Relaxed structures: Pd5ZnP

In Pd5ZnP, every P atom was replaced by As or Se. Each began in the structure of Pd5ZnP, and the atoms and the lattice relaxed within its symmetry.

Pd5ZnP (P4/mmm), relaxed in vdW-DF3-opt1 (Quantum ESPRESSO):
{"group": "P4/mmm", "cell": {"a": 3.885, "c": 6.792}, "sites": [["P", "1b", 0, 0, 0.5], ["Pd", "1a", 0, 0, 0], ["Pd", "4i", 0, 0.5, 0.2913], ["Zn", "1c", 0.5, 0.5, 0]]}

Pd5ZnP (P4/mmm), relaxed in AM05 (VASP):
{"group": "P4/mmm", "cell": {"a": 3.862, "c": 6.743}, "sites": [["P", "1b", 0, 0, 0.5], ["Pd", "1a", 0, 0, 0], ["Pd", "4i", 0, 0.5, 0.2926], ["Zn", "1c", 0.5, 0.5, 0]]}

Pd5ZnP (P4/mmm), relaxed in r2SCAN+D3(BJ)-ATM (our DFT code):
{"group": "P4/mmm", "cell": {"a": 3.879, "c": 6.785}, "sites": [["P", "1b", 0, 0, 0.5], ["Pd", "1a", 0, 0, 0], ["Pd", "4i", 0, 0.5, 0.2922], ["Zn", "1c", 0.5, 0.5, 0]]}

Pd5ZnP (P4/mmm), relaxed in LDA (SIESTA):
{"group": "P4/mmm", "cell": {"a": 3.837, "c": 6.688}, "sites": [["P", "1b", 0, 0, 0.5], ["Pd", "1a", 0, 0, 0], ["Pd", "4i", 0, 0.5, 0.2905], ["Zn", "1c", 0.5, 0.5, 0]]}

Pd5ZnAs (P4/mmm), relaxed in vdW-DF3-opt1 (Quantum ESPRESSO):
{"group": "P4/mmm", "cell": {"a": 3.948, "c": 6.877}, "sites": [["As", "1b", 0, 0, 0.5], ["Pd", "1a", 0, 0, 0], ["Pd", "4i", 0, 0.5, 0.2784], ["Zn", "1c", 0.5, 0.5, 0]]}

Pd5ZnAs (P4/mmm), relaxed in AM05 (VASP):
{"group": "P4/mmm", "cell": {"a": 3.93, "c": 6.804}, "sites": [["As", "1b", 0, 0, 0.5], ["Pd", "1a", 0, 0, 0], ["Pd", "4i", 0, 0.5, 0.2803], ["Zn", "1c", 0.5, 0.5, 0]]}

Pd5ZnAs (P4/mmm), relaxed in r2SCAN+D3(BJ)-ATM (our DFT code):
{"group": "P4/mmm", "cell": {"a": 3.947, "c": 6.846}, "sites": [["As", "1b", 0, 0, 0.5], ["Pd", "1a", 0, 0, 0], ["Pd", "4i", 0, 0.5, 0.2798], ["Zn", "1c", 0.5, 0.5, 0]]}

Pd5ZnAs (P4/mmm), relaxed in HSE06 (our DFT code):
{"group": "P4/mmm", "cell": {"a": 3.952, "c": 6.891}, "sites": [["As", "1b", 0, 0, 0.5], ["Pd", "1a", 0, 0, 0], ["Pd", "4i", 0, 0.5, 0.2835], ["Zn", "1c", 0.5, 0.5, 0]]}

Pd5ZnAs (P4/mmm), relaxed in LDA (SIESTA):
{"group": "P4/mmm", "cell": {"a": 3.891, "c": 6.813}, "sites": [["As", "1b", 0, 0, 0.5], ["Pd", "1a", 0, 0, 0], ["Pd", "4i", 0, 0.5, 0.2757], ["Zn", "1c", 0.5, 0.5, 0]]}

Pd5ZnSe (P4/mmm), relaxed in AM05 (VASP):
{"group": "P4/mmm", "cell": {"a": 3.928, "c": 6.893}, "sites": [["Pd", "1a", 0, 0, 0], ["Pd", "4i", 0, 0.5, 0.2741], ["Se", "1b", 0, 0, 0.5], ["Zn", "1c", 0.5, 0.5, 0]]}

Pd5ZnSe (P4/mmm), relaxed in r2SCAN+D3(BJ)-ATM (our DFT code):
{"group": "P4/mmm", "cell": {"a": 3.943, "c": 6.975}, "sites": [["Pd", "1a", 0, 0, 0], ["Pd", "4i", 0, 0.5, 0.2714], ["Se", "1b", 0, 0, 0.5], ["Zn", "1c", 0.5, 0.5, 0]]}

Pd5ZnSe (P4/mmm), relaxed in LDA (SIESTA):
{"group": "P4/mmm", "cell": {"a": 3.871, "c": 7.019}, "sites": [["Pd", "1a", 0, 0, 0], ["Pd", "4i", 0, 0.5, 0.2656], ["Se", "1b", 0, 0, 0.5], ["Zn", "1c", 0.5, 0.5, 0]]}

Pd5ZnAs (P4/mmm), held on the lattice of Pd5ZnP, relaxed in r2SCAN (our DFT code):
{"group": "P4/mmm", "cell": {"a": 3.89, "c": 6.81}, "sites": [["As", "1b", 0, 0, 0.5], ["Pd", "1a", 0, 0, 0], ["Pd", "4i", 0, 0.5, 0.2799], ["Zn", "1c", 0.5, 0.5, 0]]}

Pd5ZnAs (P4/mmm), held on the lattice of Pd5ZnP, relaxed in PBEsol (our DFT code):
{"group": "P4/mmm", "cell": {"a": 3.865, "c": 6.756}, "sites": [["As", "1b", 0, 0, 0.5], ["Pd", "1a", 0, 0, 0], ["Pd", "4i", 0, 0.5, 0.28], ["Zn", "1c", 0.5, 0.5, 0]]}

Pd5ZnAs (P4/mmm), held on the lattice of Pd5ZnP, relaxed in AM05 (VASP):
{"group": "P4/mmm", "cell": {"a": 3.862, "c": 6.743}, "sites": [["As", "1b", 0, 0, 0.5], ["Pd", "1a", 0, 0, 0], ["Pd", "4i", 0, 0.5, 0.2801], ["Zn", "1c", 0.5, 0.5, 0]]}

Pd5ZnAs (P4/mmm), held on the lattice of Pd5ZnP, relaxed in r2SCAN+D3(BJ)-ATM (our DFT code):
{"group": "P4/mmm", "cell": {"a": 3.879, "c": 6.785}, "sites": [["As", "1b", 0, 0, 0.5], ["Pd", "1a", 0, 0, 0], ["Pd", "4i", 0, 0.5, 0.2798], ["Zn", "1c", 0.5, 0.5, 0]]}

Pd5ZnAs (P4/mmm), held on the lattice of Pd5ZnP, relaxed in HSE06 (our DFT code):
{"group": "P4/mmm", "cell": {"a": 3.879, "c": 6.851}, "sites": [["As", "1b", 0, 0, 0.5], ["Pd", "1a", 0, 0, 0], ["Pd", "4i", 0, 0.5, 0.2831], ["Zn", "1c", 0.5, 0.5, 0]]}

Pd5ZnAs (P4/mmm), held on the lattice of Pd5ZnP, relaxed in LDA (SIESTA):
{"group": "P4/mmm", "cell": {"a": 3.837, "c": 6.689}, "sites": [["As", "1b", 0, 0, 0.5], ["Pd", "1a", 0, 0, 0], ["Pd", "4i", 0, 0.5, 0.2761], ["Zn", "1c", 0.5, 0.5, 0]]}
